Relaxed structures: Mg6InAl

In Mg6InAl, one Mg atom in 24 (next to 4 In and 8 Mg) was replaced by Mn, Cd or Sn. All runs used one cell of 32 atoms, in which the atoms and the lattice relaxed.

Mg6InAl (P4/mmm), relaxed in r2SCAN:
{"group": "P4/mmm", "cell": {"a": 4.435, "c": 8.729}, "sites": [["Al", "1d", 0.5, 0.5, 0.5], ["In", "1c", 0.5, 0.5, 0], ["Mg", "1a", 0, 0, 0], ["Mg", "1b", 0, 0, 0.5], ["Mg", "4i", 0, 0.5, 0.257]]}

Mg6InAl (P4/mmm), relaxed in PBEsol:
{"group": "P4/mmm", "cell": {"a": 4.427, "c": 8.724}, "sites": [["Al", "1d", 0.5, 0.5, 0.5], ["In", "1c", 0.5, 0.5, 0], ["Mg", "1a", 0, 0, 0], ["Mg", "1b", 0, 0, 0.5], ["Mg", "4i", 0, 0.5, 0.2567]]}

Mg6InAl (P4/mmm), relaxed in r2SCAN+rVV10:
{"group": "P4/mmm", "cell": {"a": 4.423, "c": 8.721}, "sites": [["Al", "1d", 0.5, 0.5, 0.5], ["In", "1c", 0.5, 0.5, 0], ["Mg", "1a", 0, 0, 0], ["Mg", "1b", 0, 0, 0.5], ["Mg", "4i", 0, 0.5, 0.2568]]}

Mg6InAl (P4/mmm), relaxed in HSE06:
{"group": "P4/mmm", "cell": {"a": 4.459, "c": 8.762}, "sites": [["Al", "1d", 0.5, 0.5, 0.5], ["In", "1c", 0.5, 0.5, 0], ["Mg", "1a", 0, 0, 0], ["Mg", "1b", 0, 0, 0.5], ["Mg", "4i", 0, 0.5, 0.2573]]}

Mn substituting for Mg (next to 4 In and 8 Mg) in Mg6InAl (P4/mmm), 1 in 24, spin-polarized, relaxed in r2SCAN:
{"group": "I4/mmm", "cell": {"a": 8.782, "c": 17.571}, "sites": [["Al", "8f", 0.25, 0.25, 0.25], ["In", "8h", 0.2445, 0.2445, 0], ["Mg", "2b", 0, 0, 0.5], ["Mg", "4c", 0, 0.5, 0], ["Mg", "4d", 0, 0.5, 0.25], ["Mg", "4e", 0, 0, 0.2509], ["Mg", "16n", 0, 0.2459, 0.1272], ["Mg", "16n", 0, 0.2512, 0.372], ["Mn", "2a", 0, 0, 0]]}

Mn substituting for Mg (next to 4 In and 8 Mg) in Mg6InAl (P4/mmm), 1 in 24, spin-polarized, relaxed in PBEsol:
{"group": "I4/mmm", "cell": {"a": 8.754, "c": 17.499}, "sites": [["Al", "8f", 0.25, 0.25, 0.25], ["In", "8h", 0.2414, 0.2414, 0], ["Mg", "2b", 0, 0, 0.5], ["Mg", "4c", 0, 0.5, 0], ["Mg", "4d", 0, 0.5, 0.25], ["Mg", "4e", 0, 0, 0.2518], ["Mg", "16n", 0, 0.2439, 0.1267], ["Mg", "16n", 0, 0.2517, 0.3728], ["Mn", "2a", 0, 0, 0]]}

Mn substituting for Mg (next to 4 In and 8 Mg) in Mg6InAl (P4/mmm), 1 in 24, spin-polarized, relaxed in r2SCAN+rVV10:
{"group": "I4/mmm", "cell": {"a": 8.762, "c": 17.536}, "sites": [["Al", "8f", 0.25, 0.25, 0.25], ["In", "8h", 0.2444, 0.2444, 0], ["Mg", "2b", 0, 0, 0.5], ["Mg", "4c", 0, 0.5, 0], ["Mg", "4d", 0, 0.5, 0.25], ["Mg", "4e", 0, 0, 0.2509], ["Mg", "16n", 0, 0.2459, 0.1272], ["Mg", "16n", 0, 0.2512, 0.3722], ["Mn", "2a", 0, 0, 0]]}

Mn substituting for Mg (next to 4 In and 8 Mg) in Mg6InAl (P4/mmm), 1 in 24, spin-polarized, relaxed in HSE06:
{"group": "I4/mmm", "cell": {"a": 8.854, "c": 17.633}, "sites": [["Al", "8f", 0.25, 0.25, 0.25], ["In", "8h", 0.2463, 0.2463, 0], ["Mg", "2b", 0, 0, 0.5], ["Mg", "4c", 0, 0.5, 0], ["Mg", "4d", 0, 0.5, 0.25], ["Mg", "4e", 0, 0, 0.2506], ["Mg", "16n", 0, 0.2472, 0.1279], ["Mg", "16n", 0, 0.2509, 0.3717], ["Mn", "2a", 0, 0, 0]]}

Cd substituting for Mg (next to 4 In and 8 Mg) in Mg6InAl (P4/mmm), 1 in 24, relaxed in r2SCAN:
{"group": "I4/mmm", "cell": {"a": 8.878, "c": 17.411}, "sites": [["Al", "8f", 0.25, 0.25, 0.25], ["Cd", "2a", 0, 0, 0], ["In", "8h", 0.2473, 0.2473, 0.5], ["Mg", "2b", 0, 0, 0.5], ["Mg", "4c", 0, 0.5, 0], ["Mg", "4d", 0, 0.5, 0.25], ["Mg", "4e", 0, 0, 0.2506], ["Mg", "16n", 0, 0.2485, 0.1272], ["Mg", "16n", 0, 0.2507, 0.3713]]}

Cd substituting for Mg (next to 4 In and 8 Mg) in Mg6InAl (P4/mmm), 1 in 24, relaxed in PBEsol:
{"group": "I4/mmm", "cell": {"a": 8.856, "c": 17.392}, "sites": [["Al", "8f", 0.25, 0.25, 0.25], ["Cd", "2a", 0, 0, 0], ["In", "8h", 0.2474, 0.2474, 0.5], ["Mg", "2b", 0, 0, 0.5], ["Mg", "4c", 0, 0.5, 0], ["Mg", "4d", 0, 0.5, 0.25], ["Mg", "4e", 0, 0, 0.2505], ["Mg", "16n", 0, 0.2484, 0.1269], ["Mg", "16n", 0, 0.2507, 0.3714]]}

Cd substituting for Mg (next to 4 In and 8 Mg) in Mg6InAl (P4/mmm), 1 in 24, relaxed in r2SCAN+rVV10:
{"group": "I4/mmm", "cell": {"a": 8.852, "c": 17.385}, "sites": [["Al", "8f", 0.25, 0.25, 0.25], ["Cd", "2a", 0, 0, 0], ["In", "8h", 0.2475, 0.2475, 0.5], ["Mg", "2b", 0, 0, 0.5], ["Mg", "4c", 0, 0.5, 0], ["Mg", "4d", 0, 0.5, 0.25], ["Mg", "4e", 0, 0, 0.2507], ["Mg", "16n", 0, 0.2485, 0.1271], ["Mg", "16n", 0, 0.2508, 0.3715]]}

Cd substituting for Mg (next to 4 In and 8 Mg) in Mg6InAl (P4/mmm), 1 in 24, relaxed in HSE06:
{"group": "I4/mmm", "cell": {"a": 8.922, "c": 17.487}, "sites": [["Al", "8f", 0.25, 0.25, 0.25], ["Cd", "2a", 0, 0, 0], ["In", "8h", 0.2473, 0.2473, 0.5], ["Mg", "2b", 0, 0, 0.5], ["Mg", "4c", 0, 0.5, 0], ["Mg", "4d", 0, 0.5, 0.25], ["Mg", "4e", 0, 0, 0.2505], ["Mg", "16n", 0, 0.2489, 0.1276], ["Mg", "16n", 0, 0.2506, 0.3711]]}

Sn substituting for Mg (next to 4 In and 8 Mg) in Mg6InAl (P4/mmm), 1 in 24, relaxed in r2SCAN:
{"group": "I4/mmm", "cell": {"a": 8.873, "c": 17.552}, "sites": [["Al", "8f", 0.25, 0.25, 0.25], ["In", "8h", 0.2434, 0.2434, 0.5], ["Mg", "2b", 0, 0, 0.5], ["Mg", "4c", 0, 0.5, 0], ["Mg", "4d", 0, 0.5, 0.25], ["Mg", "4e", 0, 0, 0.2503], ["Mg", "16n", 0, 0.2501, 0.1283], ["Mg", "16n", 0, 0.2505, 0.3704], ["Sn", "2a", 0, 0, 0]]}

Sn substituting for Mg (next to 4 In and 8 Mg) in Mg6InAl (P4/mmm), 1 in 24, relaxed in PBEsol:
{"group": "I4/mmm", "cell": {"a": 8.863, "c": 17.497}, "sites": [["Al", "8f", 0.25, 0.25, 0.25], ["In", "8h", 0.2437, 0.2437, 0.5], ["Mg", "2b", 0, 0, 0.5], ["Mg", "4c", 0, 0.5, 0], ["Mg", "4d", 0, 0.5, 0.25], ["Mg", "4e", 0, 0, 0.25], ["Mg", "16n", 0, 0.2501, 0.1281], ["Mg", "16n", 0, 0.2502, 0.3704], ["Sn", "2a", 0, 0, 0]]}

Sn substituting for Mg (next to 4 In and 8 Mg) in Mg6InAl (P4/mmm), 1 in 24, relaxed in r2SCAN+rVV10:
{"group": "I4/mmm", "cell": {"a": 8.848, "c": 17.52}, "sites": [["Al", "8f", 0.25, 0.25, 0.25], ["In", "8h", 0.2437, 0.2437, 0.5], ["Mg", "2b", 0, 0, 0.5], ["Mg", "4c", 0, 0.5, 0], ["Mg", "4d", 0, 0.5, 0.25], ["Mg", "4e", 0, 0, 0.2503], ["Mg", "16n", 0, 0.2501, 0.1282], ["Mg", "16n", 0, 0.2505, 0.3705], ["Sn", "2a", 0, 0, 0]]}

Sn substituting for Mg (next to 4 In and 8 Mg) in Mg6InAl (P4/mmm), 1 in 24, relaxed in HSE06:
{"group": "I4/mmm", "cell": {"a": 8.91, "c": 17.634}, "sites": [["Al", "8f", 0.25, 0.25, 0.25], ["In", "8h", 0.2438, 0.2438, 0.5], ["Mg", "2b", 0, 0, 0.5], ["Mg", "4c", 0, 0.5, 0], ["Mg", "4d", 0, 0.5, 0.25], ["Mg", "4e", 0, 0, 0.2502], ["Mg", "16n", 0, 0.2501, 0.1286], ["Mg", "16n", 0, 0.2503, 0.3702], ["Sn", "2a", 0, 0, 0]]}
